Relaxed structures: RuRhAl2

One point defect at a time was put into RuRhAl2: Ru vacancy; Rh vacancy; Al-on-Rh antisite. The perfect cell has 32 atoms. Its lattice was held, and the atoms relaxed.

A neutral Ru vacancy in RuRhAl2 (Fm-3m), 32-atom cell, relaxed in r2SCAN:
{"group": "Fm-3m", "cell": {"a": 11.903}, "sites": [["Al", "32f", 0.1246, 0.1246, 0.1246], ["Al", "32f", 0.1254, 0.1254, 0.3746], ["Rh", "8c", 0.25, 0.25, 0.25], ["Rh", "24e", 0, 0, 0.2492], ["Ru", "4b", 0, 0, 0.5], ["Ru", "24d", 0, 0.25, 0.25]]}

A neutral Ru vacancy in RuRhAl2 (Fm-3m), 32-atom cell, relaxed in PBEsol:
{"group": "Fm-3m", "cell": {"a": 11.879}, "sites": [["Al", "32f", 0.1242, 0.1242, 0.1242], ["Al", "32f", 0.1254, 0.1254, 0.3746], ["Rh", "8c", 0.25, 0.25, 0.25], ["Rh", "24e", 0, 0, 0.2495], ["Ru", "4b", 0, 0, 0.5], ["Ru", "24d", 0, 0.25, 0.25]]}

A neutral Rh vacancy in RuRhAl2 (Fm-3m), 32-atom cell, relaxed in r2SCAN:
{"group": "Fm-3m", "cell": {"a": 11.903}, "sites": [["Al", "32f", 0.1246, 0.1246, 0.3754], ["Al", "32f", 0.1256, 0.1256, 0.1256], ["Rh", "4a", 0, 0, 0], ["Rh", "24d", 0, 0.25, 0.25], ["Ru", "8c", 0.25, 0.25, 0.25], ["Ru", "24e", 0, 0, 0.2506]]}

A neutral Rh vacancy in RuRhAl2 (Fm-3m), 32-atom cell, relaxed in PBEsol:
{"group": "Fm-3m", "cell": {"a": 11.879}, "sites": [["Al", "32f", 0.124, 0.124, 0.376], ["Al", "32f", 0.1257, 0.1257, 0.1257], ["Rh", "4a", 0, 0, 0], ["Rh", "24d", 0, 0.25, 0.25], ["Ru", "8c", 0.25, 0.25, 0.25], ["Ru", "24e", 0, 0, 0.25]]}

A neutral Al-on-Rh antisite in RuRhAl2 (Fm-3m), 32-atom cell, relaxed in r2SCAN:
{"group": "Fm-3m", "cell": {"a": 11.903}, "sites": [["Al", "4b", 0, 0, 0.5], ["Al", "32f", 0.1245, 0.1245, 0.1245], ["Al", "32f", 0.1295, 0.1295, 0.3705], ["Rh", "4a", 0, 0, 0], ["Rh", "24d", 0, 0.25, 0.25], ["Ru", "8c", 0.25, 0.25, 0.25], ["Ru", "24e", 0, 0, 0.2563]]}

A neutral Al-on-Rh antisite in RuRhAl2 (Fm-3m), 32-atom cell, relaxed in PBEsol:
{"group": "Fm-3m", "cell": {"a": 11.879}, "sites": [["Al", "4b", 0, 0, 0.5], ["Al", "32f", 0.1245, 0.1245, 0.1245], ["Al", "32f", 0.1294, 0.1294, 0.3706], ["Rh", "4a", 0, 0, 0], ["Rh", "24d", 0, 0.25, 0.25], ["Ru", "8c", 0.25, 0.25, 0.25], ["Ru", "24e", 0, 0, 0.2561]]}
